Computed properties of Nb2Ga3 (P-1)

This crystal was derived from V2Al3 (C2/m) by replacing Al by Ga, then replacing V by Nb.

How was it computed?
VASP relaxed the cell in r2SCAN, with PBE PAW potentials (Ga_d, Nb_sv), a 500 eV cutoff, Gaussian smearing of 0.1 eV. A copy was also relaxed with the machine-learned potential PET-MAD-S 1.6 and r2SCAN-L (VASP).

Computing times, on virtual CPUs of a shared Intel Xeon server
Method | k-points | One run
r2SCAN (VASP) | 12×8×8 | not given
r2SCAN-L (VASP) | 12×8×8 | not given
PET-MAD-S 1.6 | n/a | under 1 s on 1 CPU
PBEsol+DMFT (w2dynamics) | 10×8×8 | 12 min on 8 CPUs
One run is the wall time to compute the 5-atom cell from scratch, at fixed geometry with those k-points, plus any analysis of its bands, orbitals and charges, which differs between methods. DMFT's k-points and times are for primitive cells, which can have fewer atoms, and one run covers its bands and all the iterations of its loop.

To within 0.02 Å, the relaxed crystal has the higher symmetry C2/m. In a test of crystals so near a higher symmetry, about one in twenty had stopped over 1 meV per atom short of its minimum. r2SCAN-L is an orbital-free form of r2SCAN, which takes the density's Laplacian in place of the kinetic energy density. The density of states is a broadened average over interpolated bands, and can be 20% or more from the value at the Fermi level itself.

What does the calculation predict?
Formation energy (eV/atom): r2SCAN gives −0.288, PET-MAD-S 1.6 gives −0.304, r2SCAN-L gives −0.238
Volume per atom (Å³): r2SCAN gives 16.39, PET-MAD-S 1.6 gives 16.53, r2SCAN-L gives 16.45
Bulk modulus (GPa): PET-MAD-S 1.6 gives 128
Density of states at E_F (states/eV per atom): r2SCAN gives 0.37, r2SCAN-L gives 0.40

It has no band gap in r2SCAN, and the states at the Fermi level are mainly Nb d. Dynamical mean-field theory (PBEsol+DMFT in w2dynamics; U = 3 eV and J = 0.48 eV on Nb d) describes the paramagnet at 600 K. Such results depend on U and J. The paramagnet is a Fermi liquid. It has a mass enhancement of 1.1 and no large unscreened d moment.

What is known of its stability?
At 0 K, PET-MAD-S 1.6 finds it unstable, with imaginary vibration in a supercell of 80 atoms (down to 36i cm⁻¹).

Where are the atoms?
The crystal is triclinic, P-1 (No. 2), with a = 3.640 Å, b = 5.028 Å, c = 5.160 Å, α = 87.8°, β = 69.4°, γ = 68.8°. Its sites are Ga 1a (0, 0, 0), 2i (0.597, 0.605, 0.201); Nb 2i (0.215, 0.196, 0.376).